Computed properties of Ba9Te2Se (C2/m)

This crystal was built from Ba3Se (R-3m) by replacing 66.7% of the Se by Te in an ordered pattern.

Method
Structure relaxed by PBEsol in a DFT program. Relaxed separately: the machine-learned potential PET-OMAD-S and r2SCAN.

Computing times, on virtual CPUs of a shared AMD EPYC server
Method | k-points | One run
PBEsol | 5×5×3 | 92 s on 1 CPU
r2SCAN | 5×5×3 | 47 s on 2 CPUs
PET-OMAD-S | n/a | under 1 s on 1 CPU
One run is the wall time to compute the 12-atom cell from scratch, at fixed geometry with those k-points, plus any analysis of its bands, orbitals and charges, which differs between methods.

The density of states is a broadened average over interpolated bands, and can be 20% or more from the value at the Fermi level itself. The k-mesh alone can make changes of about 3% in the density of states, so its trend here is hardly resolved.

Structure
The crystal is monoclinic (C2/m). Its primitive cell in extended XYZ format, in Å:
12
Lattice="6.8278 -3.942 0.0035 6.8273 3.9412 0.0018 -2.2714 1.3114 11.8282" pbc="T T T"
Te 2.279 -1.314 5.916
Te 6.829 -1.317 5.918
Se 4.554 2.626 5.916
Ba 6.824 3.935 0.002
Ba 4.556 0.006 0.002
Ba 9.103 -0.001 0.004
Ba 6.73 3.883 7.961
Ba 4.553 0.113 7.961
Ba 9.205 -0.059 7.958
Ba 6.731 1.369 3.877
Ba 11.383 1.197 3.874
Ba 2.378 1.369 3.87

Properties
Formation energy (eV/atom): PBEsol gives −0.826, PET-OMAD-S gives −0.827, r2SCAN gives −0.990
Volume per atom (Å³): PBEsol gives 53.06, PET-OMAD-S gives 53.83, r2SCAN gives 57.57
Bulk modulus (GPa): PBEsol gives 12, PET-OMAD-S gives 12, r2SCAN gives 13
Density of states within 0.4 eV of E_F (states/eV per atom): PBEsol gives 1.32, r2SCAN gives 1.23
Shear modulus (GPa): PBEsol gives 5, PET-OMAD-S gives 6, r2SCAN gives 5

It has no band gap in PBEsol.

Stability
At 0 K, PBEsol finds no imaginary vibration at the zone centre. Its PBEsol energy of mixing from Ba3Se and Ba3Te in the R-3m structure is +3 meV/atom.